Relaxed structures: MgZn3SeTe3

In MgZn3SeTe3, every Zn atom was replaced by Be, Mn or Cd. Each began in the structure of MgZn3SeTe3, and the atoms and the lattice relaxed within its symmetry.

MgZn3SeTe3 (Amm2), relaxed in HSE06 (VASP):
{"group": "Amm2", "cell": {"a": 4.32, "b": 8.65, "c": 12.247}, "sites": [["Mg", "2b", 0.5, 0, 0.7495], ["Se", "2a", 0, 0, 0.3747], ["Te", "2a", 0, 0, 0.8827], ["Te", "4e", 0.5, 0.2432, 0.1216], ["Zn", "2b", 0.5, 0, 0.2587], ["Zn", "4d", 0, 0.2383, 0.4956]]}

MgBe3SeTe3 (Amm2), relaxed in PBEsol (GPAW):
{"group": "Amm2", "cell": {"a": 4.004, "b": 8.114, "c": 11.566}, "sites": [["Be", "2b", 0.5, 0, 0.2593], ["Be", "4d", 0, 0.2389, 0.4954], ["Mg", "2b", 0.5, 0, 0.7466], ["Se", "2a", 0, 0, 0.3758], ["Te", "2a", 0, 0, 0.8944], ["Te", "4e", 0.5, 0.2326, 0.1165]]}

MgBe3SeTe3 (Amm2), relaxed in r2SCAN (VASP):
{"group": "Amm2", "cell": {"a": 4.043, "b": 8.168, "c": 11.64}, "sites": [["Be", "2b", 0.5, 0, 0.2588], ["Be", "4d", 0, 0.2399, 0.4955], ["Mg", "2b", 0.5, 0, 0.7473], ["Se", "2a", 0, 0, 0.3759], ["Te", "2a", 0, 0, 0.893], ["Te", "4e", 0.5, 0.2343, 0.117]]}

MgMn3SeTe3 (Amm2), spin-polarized, not the ground state, relaxed in PBEsol (GPAW):
{"group": "Amm2", "cell": {"a": 4.376, "b": 8.751, "c": 12.349}, "sites": [["Mg", "2b", 0.5, 0, 0.7486], ["Mn", "2b", 0.5, 0, 0.262], ["Mn", "4d", 0, 0.2356, 0.4945], ["Se", "2a", 0, 0, 0.3729], ["Te", "2a", 0, 0, 0.8835], ["Te", "4e", 0.5, 0.2407, 0.122]]}

MgMn3SeTe3 (Amm2), spin-polarized, not the ground state, relaxed in r2SCAN (VASP):
{"group": "Amm2", "cell": {"a": 4.443, "b": 8.883, "c": 12.523}, "sites": [["Mg", "2b", 0.5, 0, 0.7488], ["Mn", "2b", 0.5, 0, 0.2621], ["Mn", "4d", 0, 0.2375, 0.4944], ["Se", "2a", 0, 0, 0.374], ["Te", "2a", 0, 0, 0.8792], ["Te", "4e", 0.5, 0.2442, 0.1236]]}

MgMn3SeTe3 (Amm2), held on the lattice of MgZn3SeTe3, spin-polarized, relaxed in HSE06 (VASP):
{"group": "Amm2", "cell": {"a": 4.32, "b": 8.65, "c": 12.248}, "sites": [["Mg", "2b", 0.5, 0, 0.7495], ["Mn", "2b", 0.5, 0, 0.2614], ["Mn", "4d", 0, 0.2354, 0.4944], ["Se", "2a", 0, 0, 0.3721], ["Te", "2a", 0, 0, 0.8797], ["Te", "4e", 0.5, 0.2451, 0.1243]]}

MgMn3SeTe3 (Amm2), held on the lattice of MgZn3SeTe3, spin-polarized, relaxed in PBEsol (GPAW):
{"group": "Amm2", "cell": {"a": 4.269, "b": 8.564, "c": 12.116}, "sites": [["Mg", "2b", 0.5, 0, 0.7478], ["Mn", "2b", 0.5, 0, 0.263], ["Mn", "4d", 0, 0.2342, 0.4942], ["Se", "2a", 0, 0, 0.3722], ["Te", "2a", 0, 0, 0.8844], ["Te", "4e", 0.5, 0.239, 0.1221]]}

MgMn3SeTe3 (Amm2), held on the lattice of MgZn3SeTe3, spin-polarized, relaxed in r2SCAN (VASP):
{"group": "Amm2", "cell": {"a": 4.305, "b": 8.63, "c": 12.203}, "sites": [["Mg", "2b", 0.5, 0, 0.7503], ["Mn", "2b", 0.5, 0, 0.2606], ["Mn", "4d", 0, 0.2343, 0.4941], ["Se", "2a", 0, 0, 0.3713], ["Te", "2a", 0, 0, 0.8819], ["Te", "4e", 0.5, 0.2449, 0.1238]]}
